Relaxed structures: BaRu2As2

In BaRu2As2, every Ba atom was replaced by Sr or La. Each began in the structure of BaRu2As2, and the atoms and the lattice relaxed within its symmetry.

BaRu2As2 (I4/mmm), relaxed in PBEsol (VASP):
{"group": "I4/mmm", "cell": {"a": 4.146, "c": 12.052}, "sites": [["As", "4e", 0, 0, 0.3522], ["Ba", "2a", 0, 0, 0], ["Ru", "4d", 0, 0.5, 0.25]]}

BaRu2As2 (I4/mmm), relaxed in optB88-vdW (SIESTA):
{"group": "I4/mmm", "cell": {"a": 4.224, "c": 12.253}, "sites": [["As", "4e", 0, 0, 0.354], ["Ba", "2a", 0, 0, 0], ["Ru", "4d", 0, 0.5, 0.25]]}

SrRu2As2 (I4/mmm), relaxed in PBEsol (VASP):
{"group": "I4/mmm", "cell": {"a": 4.169, "c": 10.988}, "sites": [["As", "4e", 0, 0, 0.3605], ["Ru", "4d", 0, 0.5, 0.25], ["Sr", "2a", 0, 0, 0]]}

SrRu2As2 (I4/mmm), relaxed in optB88-vdW (SIESTA):
{"group": "I4/mmm", "cell": {"a": 4.233, "c": 11.296}, "sites": [["As", "4e", 0, 0, 0.3614], ["Ru", "4d", 0, 0.5, 0.25], ["Sr", "2a", 0, 0, 0]]}

LaRu2As2 (I4/mmm), relaxed in PBEsol (VASP):
{"group": "I4/mmm", "cell": {"a": 4.175, "c": 10.487}, "sites": [["As", "4e", 0, 0, 0.3672], ["La", "2a", 0, 0, 0], ["Ru", "4d", 0, 0.5, 0.25]]}

LaRu2As2 (I4/mmm), relaxed in optB88-vdW (SIESTA):
{"group": "I4/mmm", "cell": {"a": 4.243, "c": 10.875}, "sites": [["As", "4e", 0, 0, 0.3659], ["La", "2a", 0, 0, 0], ["Ru", "4d", 0, 0.5, 0.25]]}
